Relaxed structures: CdS

Films of CdS were cut with (10-10) or (11-20) faces. Each has the bulk's composition, and bare surfaces. The in-plane lattice was held at the bulk's, and all atoms relaxed.

The (10-10) surface of CdS (P63mc), 10.9 Å film, relaxed in PBE (VASP):
12
Lattice="4.2001 0 0 0 6.8362 0 0 0 21.4637" pbc="T T F"
S 2.1 4.226 6.272
Cd 2.1 6.531 7.069
Cd 0 3.528 7.51
S 0 0.915 7.769
S 0 4.348 10.022
Cd 0 0.089 10.25
Cd 2.1 3.508 11.214
S 2.1 0.929 11.441
S 2.1 4.333 13.694
Cd 2.1 0.11 13.954
Cd 0 3.113 14.395
S 0 0.808 15.192

The (11-20) surface of CdS (P63mc), 10.5 Å film, relaxed in PBE (VASP):
20
Lattice="6.8362 0 0 0 7.2747 0 0 0 21.3769" pbc="T T F"
S 4.271 1.335 6.348
S 0.853 5.94 6.348
Cd 6.62 0.823 6.923
Cd 3.202 6.451 6.923
Cd 3.509 2.431 8.516
Cd 0.091 4.844 8.516
S 0.909 2.397 8.573
S 4.327 4.878 8.573
Cd 0.071 1.204 10.688
S 4.316 1.247 10.688
S 0.898 6.027 10.688
Cd 3.489 6.071 10.688
S 0.909 2.397 12.804
S 4.327 4.878 12.804
Cd 3.509 2.431 12.861
Cd 0.091 4.844 12.861
Cd 6.62 0.823 14.454
Cd 3.202 6.451 14.454
S 4.271 1.335 15.029
S 0.853 5.94 15.029
